Relaxed structures: AgO

In AgO, every Ag atom was replaced by Li, Na or Cu. Each began in the structure of AgO, and the atoms and the lattice relaxed within its symmetry.

AgO (P42/mmc), relaxed in LDA (SIESTA):
{"group": "P4_2/mmc", "cell": {"a": 3.194, "c": 5.47}, "sites": [["Ag", "2d", 0, 0.5, 0.5], ["O", "2e", 0, 0, 0.25]]}

LiO (P42/mmc), unstable to distortion according to a learned potential, relaxed in PBEsol (VASP):
{"group": "P4_2/mmc", "cell": {"a": 3.324, "c": 3.765}, "sites": [["Li", "2d", 0, 0.5, 0.5], ["O", "2e", 0, 0, 0.25]]}

LiO (P42/mmc), unstable to distortion according to a learned potential, relaxed in PBE (GPAW):
{"group": "P4_2/mmc", "cell": {"a": 3.381, "c": 3.87}, "sites": [["Li", "2d", 0, 0.5, 0.5], ["O", "2e", 0, 0, 0.25]]}

LiO (P42/mmc), unstable to distortion according to a learned potential, relaxed in r2SCAN (VASP):
{"group": "P4_2/mmc", "cell": {"a": 3.301, "c": 3.781}, "sites": [["Li", "2d", 0, 0.5, 0.5], ["O", "2e", 0, 0, 0.25]]}

LiO (P42/mmc), unstable to distortion according to a learned potential, relaxed in LDA (SIESTA):
{"group": "P4_2/mmc", "cell": {"a": 3.302, "c": 3.745}, "sites": [["Li", "2d", 0, 0.5, 0.5], ["O", "2e", 0, 0, 0.25]]}

NaO (P42/mmc), unstable to distortion according to a learned potential, relaxed in LDA (SIESTA):
{"group": "P4_2/mmc", "cell": {"a": 3.99, "c": 3.852}, "sites": [["Na", "2d", 0, 0.5, 0.5], ["O", "2e", 0, 0, 0.25]]}

LiO (P42/mmc), held on the lattice of AgO, relaxed in PBEsol (VASP):
{"group": "P4_2/mmc", "cell": {"a": 3.227, "c": 5.477}, "sites": [["Li", "2d", 0, 0.5, 0.5], ["O", "2e", 0, 0, 0.25]]}

LiO (P42/mmc), held on the lattice of AgO, relaxed in PBE (GPAW):
{"group": "P4_2/mmc", "cell": {"a": 3.297, "c": 5.553}, "sites": [["Li", "2d", 0, 0.5, 0.5], ["O", "2e", 0, 0, 0.25]]}

LiO (P42/mmc), held on the lattice of AgO, relaxed in r2SCAN (VASP):
{"group": "P4_2/mmc", "cell": {"a": 3.235, "c": 5.549}, "sites": [["Li", "2d", 0, 0.5, 0.5], ["O", "2e", 0, 0, 0.25]]}

LiO (P42/mmc), held on the lattice of AgO, relaxed in LDA (SIESTA):
{"group": "P4_2/mmc", "cell": {"a": 3.194, "c": 5.47}, "sites": [["Li", "2d", 0, 0.5, 0.5], ["O", "2e", 0, 0, 0.25]]}
